Computed properties of In4B2As5P (P1)

This crystal was built from In2GaAs3 (Imm2; itself made from InAs by substitution) by replacing Ga by B, then replacing 16.7% of the As by P in an ordered pattern.

Method
The geometry is from PBEsol (420 eV cutoff). Single-point runs followed with the hybrid HSE06. Values from the machine-learned potential PET-OMAD-S follow a separate relaxation.

Computing times, on virtual CPUs of a shared Intel Xeon (Granite Rapids) server
Method | k-points | One run
PBEsol | 6×6×5 | 3.6 min on 4 CPUs
r2SCAN | 6×6×5 | 4.5 min on 2 CPUs
HSE06 | 3×3×3 | 8.4 min on 2 CPUs
PET-OMAD-S | n/a | under 1 s on 1 CPU
One run is the wall time to compute the 12-atom cell from scratch, at fixed geometry with those k-points, plus any analysis of its bands, orbitals and charges, which differs between methods.

The HSE06 k-mesh misses a band edge, which was reached by a step of 0.21 eV along the PBEsol bands. The formation energy's elemental references include orthorhombic P.

Structure
The crystal is triclinic, P1 (No. 1), with a = 6.840 Å, b = 6.856 Å, c = 6.941 Å, α = 101.0°, β = 100.7°, γ = 119.1°. Its sites are B (0.611, 0.621, 0.383), (0.121, 0.121, 0.880); P (0.379, 0.664, 0.479); As (0.875, 0.163, 0.980), (0.463, 0.467, 0.034), (0.967, 0.967, 0.535), (0.166, 0.876, 0.979), (0.663, 0.378, 0.480); In (0.287, 0.956, 0.377), (0.783, 0.465, 0.878), (0.462, 0.779, 0.867), (0.973, 0.292, 0.380).

Stability
At 0 K, PET-OMAD-S finds no imaginary vibration at the zone centre. Its PBEsol energy of mixing from In2BAs3 and In2BP3 in the Imm2 structure is −5 meV/atom.

Properties
Property | Method and value
Band gap (eV) | PBEsol gives 0.00, HSE06 gives 0.65
Formation energy (eV/atom) | PBEsol gives 0.006, PET-OMAD-S gives 0.000
Volume per atom (Å³) | PBEsol gives 22.01, PET-OMAD-S gives 22.03
Bulk modulus (GPa) | PET-OMAD-S gives 71

It has no band gap in PBEsol.